Computed properties of Ti3Mo5CN7 (Cm)

The starting structure is that of MoN (P6_3mc), with 1/8 of the N replaced by C and 3/8 of the Mo replaced by Ti in one ordered arrangement.

We optimised the atoms and lattice with plane-wave PBE in VASP, keeping the symmetry. For comparison we relaxed it with the machine-learned potential PET-OMAD-S.

Computing times, on virtual CPUs of a shared server
Method | k-points | One run
PBE (VASP) | 7×7×6 | 2.4 min on 8 CPUs
revTPSS (VASP) | 7×7×6 | 6.4 min on 16 CPUs
PET-OMAD-S | n/a | under 1 s on 1 CPU
One run is the wall time to compute the 16-atom cell from scratch, at fixed geometry with those k-points, plus any analysis of its bands, orbitals and charges, which differs between methods.

The density of states is a broadened average over interpolated bands, and can be 20% or more from the value at the Fermi level itself. The formation energy's elemental references include diamond-cubic C.

Monoclinic, Cm (No. 8), with a = 9.931 Å, b = 5.745 Å, c = 5.618 Å, β = 90.1°
C 2a (0.834, 0, 0.255)
N 4b (0.084, 0.250, 0.260), 2a (0.169, 0, 0.765), 4b (0.417, 0.249, 0.760), 2a (0.667, 0, 0.762), 2a (0.332, 0, 0.256)
Ti 4b (0.249, 0.247, 0.008), 2a (0.500, 0, 0.509)
Mo 4b (0.251, 0.256, 0.507), 2a (0.500, 0, 0.010), 2a (0.997, 0, 0.508), 2a (0.000, 0, 0.011)

At 0 K, PET-OMAD-S finds it unstable, with imaginary vibration at the zone centre (down to 109i cm⁻¹).

Property | PBE | PET-OMAD-S
Formation energy (eV/atom) | −0.787 | −0.953
Volume per atom (Å³) | 10.02 | 9.76
Density of states within 0.4 eV of E_F (states/eV per atom) | 0.40 | n/a

It has no band gap in PBE, and the states at the Fermi level are mainly Mo d and Ti d.